Relaxed structures: InAl2N2Sb

In InAl2N2Sb, every Al atom was replaced by B or Ga. Each began in the structure of InAl2N2Sb, and the atoms and the lattice relaxed within its symmetry.

InAl2N2Sb (P3m1), unstable to distortion according to a learned potential, relaxed in r2SCAN+rVV10 (VASP):
{"group": "P3m1", "cell": {"a": 3.232, "c": 11.805}, "sites": [["Al", "1b", "1/3", "2/3", 0.2641], ["Al", "1c", "2/3", "1/3", 0.7937], ["In", "1a", 0, 0, 0.0303], ["N", "1a", 0, 0, 0.2153], ["N", "1c", "2/3", "1/3", 0.9516], ["Sb", "1b", "1/3", "2/3", 0.4951]]}

InAl2N2Sb (P3m1), unstable to distortion according to a learned potential, relaxed in rev-vdW-DF2 (VASP):
{"group": "P3m1", "cell": {"a": 3.258, "c": 11.563}, "sites": [["Al", "1b", "1/3", "2/3", 0.2674], ["Al", "1c", "2/3", "1/3", 0.7843], ["In", "1a", 0, 0, 0.0276], ["N", "1a", 0, 0, 0.2183], ["N", "1c", "2/3", "1/3", 0.947], ["Sb", "1b", "1/3", "2/3", 0.5055]]}

InAl2N2Sb (P3m1), unstable to distortion according to a learned potential, relaxed in LDA (SIESTA):
{"group": "P3m1", "cell": {"a": 3.223, "c": 11.233}, "sites": [["Al", "1b", "1/3", "2/3", 0.2701], ["Al", "1c", "2/3", "1/3", 0.7776], ["In", "1a", 0, 0, 0.0263], ["N", "1a", 0, 0, 0.2197], ["N", "1c", "2/3", "1/3", 0.9442], ["Sb", "1b", "1/3", "2/3", 0.5121]]}

InB2N2Sb (P3m1), unstable to distortion according to a learned potential, relaxed in rev-vdW-DF2 (VASP):
{"group": "P3m1", "cell": {"a": 2.926, "c": 11.651}, "sites": [["B", "1b", "1/3", "2/3", 0.2992], ["B", "1c", "2/3", "1/3", 0.738], ["In", "1a", 0, 0, 0.9793], ["N", "1a", 0, 0, 0.2986], ["N", "1c", "2/3", "1/3", 0.8501], ["Sb", "1b", "1/3", "2/3", 0.5848]]}

InB2N2Sb (P3m1), unstable to distortion according to a learned potential, relaxed in LDA (SIESTA):
{"group": "P3m1", "cell": {"a": 2.913, "c": 11.287}, "sites": [["B", "1b", "1/3", "2/3", 0.2997], ["B", "1c", "2/3", "1/3", 0.7347], ["In", "1a", 0, 0, 0.9805], ["N", "1a", 0, 0, 0.2985], ["N", "1c", "2/3", "1/3", 0.8523], ["Sb", "1b", "1/3", "2/3", 0.5843]]}

InGa2N2Sb (P3m1), unstable to distortion according to a learned potential, relaxed in r2SCAN+rVV10 (VASP) (doubtful: two programs disagree under rev-vdW-DF2):
{"group": "P3m1", "cell": {"a": 3.292, "c": 11.727}, "sites": [["Ga", "1b", "1/3", "2/3", 0.2686], ["Ga", "1c", "2/3", "1/3", 0.7878], ["In", "1a", 0, 0, 0.0289], ["N", "1a", 0, 0, 0.213], ["N", "1c", "2/3", "1/3", 0.9534], ["Sb", "1b", "1/3", "2/3", 0.4983]]}

InGa2N2Sb (P3m1), unstable to distortion according to a learned potential, relaxed in rev-vdW-DF2 (VASP) (doubtful: two programs disagree under rev-vdW-DF2):
{"group": "P3m1", "cell": {"a": 3.323, "c": 11.648}, "sites": [["Ga", "1b", "1/3", "2/3", 0.2702], ["Ga", "1c", "2/3", "1/3", 0.7826], ["In", "1a", 0, 0, 0.0274], ["N", "1a", 0, 0, 0.2145], ["N", "1c", "2/3", "1/3", 0.9516], ["Sb", "1b", "1/3", "2/3", 0.5038]]}

InGa2N2Sb (P3m1), unstable to distortion according to a learned potential, relaxed in LDA (SIESTA):
{"group": "P3m1", "cell": {"a": 3.276, "c": 11.387}, "sites": [["Ga", "1b", "1/3", "2/3", 0.2723], ["Ga", "1c", "2/3", "1/3", 0.7776], ["In", "1a", 0, 0, 0.0268], ["N", "1a", 0, 0, 0.2158], ["N", "1c", "2/3", "1/3", 0.9492], ["Sb", "1b", "1/3", "2/3", 0.5083]]}

InGa2N2Sb (P3m1), held on the lattice of InAl2N2Sb, relaxed in r2SCAN+rVV10 (VASP):
{"group": "P3m1", "cell": {"a": 3.232, "c": 11.804}, "sites": [["Ga", "1b", "1/3", "2/3", 0.27], ["Ga", "1c", "2/3", "1/3", 0.7876], ["In", "1a", 0, 0, 0.0302], ["N", "1a", 0, 0, 0.2127], ["N", "1c", "2/3", "1/3", 0.9516], ["Sb", "1b", "1/3", "2/3", 0.4978]]}

InGa2N2Sb (P3m1), held on the lattice of InAl2N2Sb, relaxed in rev-vdW-DF2 (VASP):
{"group": "P3m1", "cell": {"a": 3.258, "c": 11.563}, "sites": [["Ga", "1b", "1/3", "2/3", 0.2729], ["Ga", "1c", "2/3", "1/3", 0.7787], ["In", "1a", 0, 0, 0.0277], ["N", "1a", 0, 0, 0.2154], ["N", "1c", "2/3", "1/3", 0.948], ["Sb", "1b", "1/3", "2/3", 0.5074]]}

InGa2N2Sb (P3m1), held on the lattice of InAl2N2Sb, relaxed in LDA (SIESTA):
{"group": "P3m1", "cell": {"a": 3.223, "c": 11.234}, "sites": [["Ga", "1b", "1/3", "2/3", 0.2753], ["Ga", "1c", "2/3", "1/3", 0.7726], ["In", "1a", 0, 0, 0.0265], ["N", "1a", 0, 0, 0.2171], ["N", "1c", "2/3", "1/3", 0.9453], ["Sb", "1b", "1/3", "2/3", 0.5132]]}
